Relaxed structures: RuSbAs

The amount of Mn in strained RuSbAs was varied, by putting it in place of one Ru atom in cells of 24 and 12 atoms. In each cell the atoms and the lattice normal to the strained plane relaxed.

Mn substituting for Ru in RuSbAs (Pmn21), under -1% of biaxial strain in the (010) plane (on the ordered crystal's own axes), 12.5% Mn, spin-polarized, relaxed in PBE (VASP):
24
Lattice="-5.6932 6.1843 -0.0018 -5.6932 -6.1843 -0.0018 5.6952 0 6.5355" pbc="T T T"
Sb -6.652 -3.09 0.743
Sb -6.652 -0.002 0.743
Sb -1.007 -0.024 0.752
Sb -6.7 3.116 0.75
Ru -2.9 -4.706 1.74
Ru -2.9 1.614 1.74
Ru -2.896 4.638 1.739
Mn -2.958 -1.546 1.775
As -4.651 -3.098 2.564
As -4.651 0.006 2.564
As 1.025 -0.01 2.562
As -4.668 3.102 2.56
As -1.795 4.638 3.938
As -1.815 -4.648 3.959
As -1.796 -1.546 4.016
As -1.815 1.556 3.959
Ru -0.048 -3.09 4.788
Ru -5.751 -0.006 4.79
Ru -0.048 -0.002 4.788
Ru -0.058 3.098 4.792
Sb 1.894 -1.546 5.735
Sb -3.83 -1.546 5.796
Sb -3.812 1.534 5.795
Sb 1.881 1.558 5.797

Mn substituting for Ru in RuSbAs (Pmn21), under -1% of biaxial strain in the (010) plane (on the ordered crystal's own axes), 25% Mn, spin-polarized, relaxed in PBE (VASP):
12
Lattice="0 6.1843 0 5.6932 -3.0922 0.0081 -0.0093 0 -6.5117" pbc="T T T"
Sb 4.689 -0.02 -5.757
Sb 4.689 3.112 -5.757
Ru 2.786 1.546 -4.771
Mn 2.756 4.638 -4.754
As 1.044 -0.02 -3.958
As 1.044 3.112 -3.958
As 3.893 -1.546 -2.557
As 3.875 1.546 -2.553
Ru 5.635 0 -1.732
Ru 5.635 3.092 -1.732
Sb 1.875 4.638 -0.75
Sb 1.875 1.546 -0.735
